Al2InB3Sb5As (P1)

Al2InB3Sb5As was derived from InGaSb2 (R3m) by replacing 66.7% of the In by Al in an ordered pattern, then replacing Ga by B, then replacing 16.7% of the Sb by As in an ordered pattern.

How was it computed?
We optimised the atoms and lattice with plane-wave r2SCAN in our DFT code. We then ran the hybrid HSE06 (our DFT code) on the result. For comparison we relaxed it with PBEsol (our DFT code).

Computing times, on virtual CPUs of a shared Intel Xeon (Granite Rapids) server
Method | k-points | One run
r2SCAN (our DFT code) | 6×6×5 | 2.6 min on 6 CPUs
r2SCAN (VASP) | 6×6×5 | not given
PBEsol (our DFT code) | 6×6×5 | 5.5 min on 2 CPUs
HSE06 (our DFT code) | 3×3×3 | 8.2 min on 4 CPUs
One run is the wall time to compute the 12-atom cell from scratch, at fixed geometry with those k-points, plus any analysis of its bands, orbitals and charges, which differs between methods.

What does the calculation predict?
Method | Band gap (eV) | Formation energy (eV/atom) | Volume per atom (Å³)
r2SCAN | 0.09 | 0.189 | 23.46
HSE06 | 0.47 | n/a | n/a
PBEsol | n/a | 0.284 | 23.03

The r2SCAN gap is so narrow that the bands may be crossed or inverted.

What is known of its stability?
At 0 K, the machine-learned potential PET-OMat-S finds no imaginary vibration in a supercell of 48 atoms. In r2SCAN it is unstable against its elements.

Where are the atoms?
The crystal is triclinic (P1). Its primitive cell in POSCAR format:
Al2InB3Sb5As
1.0
-0.004 6.9406 -0.0075
6.0201 -3.4738 0.0039
-2.0054 -1.1482 -6.7381
B Al In As Sb
3 2 1 1 5
Direct
0.3324 0.6668 0.9957
0.6636 0.3337 0.9953
0.9931 0.9898 0.9799
0.1488 0.8349 0.5036
0.5212 0.5221 0.5053
0.8331 0.1443 0.4953
0.8913 0.8746 0.6682
0.2297 0.5649 0.6588
0.5409 0.2205 0.6576
0.0311 0.7006 0.1018
0.3681 0.3699 0.1021
0.6969 0.0279 0.0863

Al has 1 As at 2.39 to 2.40 and 3 Sb at 2.56 to 2.72 Å; In has 1 As at 2.56 and 3 Sb at 2.70 to 2.76 Å.